Orthorhombic Mg15Eu4Cu4Al from first principles

The starting structure is that of Mg4TbCu (Cmmm), with Tb replaced by Eu, and the Mg on one of its sites replaced by Al.

VASP relaxed the atoms and the lattice in PBE+U, with PBE PAW potentials (Mg, Al, Cu, Eu), a 520 eV cutoff, Gaussian smearing of 0.1 eV, U = 6 eV on Eu f and 3×3×6 k-points along the computed cell's own vectors. The spins are collinear and spin–orbit coupling is left out, so no moment has an orbital part. An atom's moment is the part within a sphere round it, so the atoms' moments needn't add up to the cell's. In a test, a search of spin orders like the one below ended with antiparallel spins for three in four known antiferromagnets, and with parallel ones for seven in eight ferromagnets.

Computing times, on virtual CPUs of a shared server
Method | k-points | Work | Runs | Total CPU time
PBE+U (VASP) | 3×3×6 | 1 cell of 24 atoms, relaxed | 6 | 45 h
A total includes any relaxation, mostly from another method's geometry, and further runs for band edges, spin states, other properties or references, whose cells and meshes can differ.

The PBE+U formation energy is against the pure elements, each relaxed by the same method, and has no fitted corrections. In a test on known compounds, such values lay typically 0.05 eV per atom from measured enthalpies, and over 0.18 in one case of ten. It doesn't show whether the crystal is stable against other compounds.

The crystal is orthorhombic, Cmmm (No. 65), with a = 13.234 Å, b = 19.743 Å, c = 4.373 Å. These and the sites are of the conventional cell, and the computed one has 24 atoms.

Element | Site | Position | Spin moment in PBE+U (μB)
Mg | 8q | 0.1238, 0.2486, 1/2 | 0.00
Mg | 4i | 0, 0.1626, 0 | 0.00
Mg | 8q | 0.1198, 0.0797, 1/2 | 0.00
Mg | 8p | 0.2402, 0.1713, 0 | 0.00
Mg | 2c | 0, 1/2, 1/2 | 0.01
Al | 2a | 0, 0, 0 | 0.00
Cu | 8q | 0.3252, 0.1150, 1/2 | 0.00
Eu | 4g | 0.2896, 0, 0 | 6.75
Eu | 4i | 0, 0.3607, 0 | 6.76

Net spin moment of the 24-atom cell: PBE+U gives 29.21 μB
Formation energy: PBE+U gives −0.064 eV/atom
Volume: PBE+U gives 23.80 Å³ per atom

In PBE+U the state given has parallel spins, and no gap or one of under 0.1 eV. Its spins started with sizes of 7 μB on Eu. The crystal was first relaxed from a start with parallel spins, and two other patterns of signs were then tried at that geometry. The first state is the one given. The nearest other had antiparallel spins that don't cancel, with a net moment of 14.70 μB for this cell, and lay 4 meV per atom of Eu above it. So small a difference leaves the true order open. The relaxation kept the symmetry of the atoms and their starting spins. Any distortions of under 0.02 Å were then averaged out.